Tetragonal AgZnGaAl2 from first principles

AgZnGaAl2 was derived from MgZnGaAl2 (I4mm) by replacing Mg by Ag.

Method
Structure relaxed by r2SCAN in our DFT code. Relaxed separately: PBEsol (our DFT code).

Computing times, on virtual CPUs of a shared Intel Xeon server
Method | k-points | One run
r2SCAN (our DFT code) | 9×9×9 | 79 s on 1 CPU
PBEsol (our DFT code) | 9×9×9 | 50 s on 1 CPU
SCAN (GPAW) | 9×9×9 | not given
r2SCAN-L (VASP) | 9×9×9 | not given
HSE06 (our DFT code) | 7×7×7 | 2.6 min on 2 CPUs
One run is the wall time to compute the 5-atom cell from scratch, at fixed geometry with those k-points, plus any analysis of its bands, orbitals and charges, which differs between methods.

A machine-learned potential finds that this structure, once disturbed, distorts and gains at least 38 meV per atom. The plasma energy is the unscreened one, from the bands' slopes on the Fermi surface, which was sampled on a fine grid of its own, and not on the k-mesh. It is not the plasmon's energy, which is shifted by transitions between bands. Among metals that have been measured, Drude fits to optical data mostly come within 10% of such values for simple and noble metals. They are up to about 40% lower for transition metals and their compounds, and lower still for strongly correlated ones. The mean over directions is a root mean square, and can be far from the value in any one direction: here the values in the basal plane and along c differ by a factor of up to 2.0. The product ρλ of resistivity and mean free path follows from the Fermi surface alone, which was sampled on a fine grid of its own, and not on the k-mesh. It assumes one mean free path λ for all electrons, and gives neither ρ nor λ by itself. The smaller it is, the less resistivity a thin film's or wire's surfaces add. As a guide to real films it is rough: among metals that have been measured, fits to resistivity against thickness match it for some, and are larger for most, at times tenfold. The mean over directions is a harmonic one, and can be far from the value in any one direction: here the values in the basal plane and along c differ by a factor of up to 3.7.

Structure
The crystal is tetragonal, I4mm (No. 107), with a = 3.941 Å, c = 11.865 Å. Its sites are Ag 2a (0, 0, 0.0511); Al 4b (0, 1/2, 0.2284); Zn 2a (0, 0, 0.5779); Ga 2a (0, 0, 0.3756).

Stability
At 0 K, the machine-learned potential PET-OMAD-S finds it unstable against strain. In r2SCAN it is unstable against its elements.

Properties
Property | Method and value
Formation energy (eV/atom) | r2SCAN gives 0.110, PBEsol gives 0.119
Volume per atom (Å³) | r2SCAN gives 18.42, PBEsol gives 18.08
Drude plasma energy (mean over directions), in eV | r2SCAN gives 6.35, PBEsol gives 6.42
Resistivity times mean free path, ρλ (mean over directions), in 10⁻¹⁶ Ω m² | r2SCAN gives 13.7, PBEsol gives 13.0

It has no band gap in r2SCAN. It has none in HSE06 either.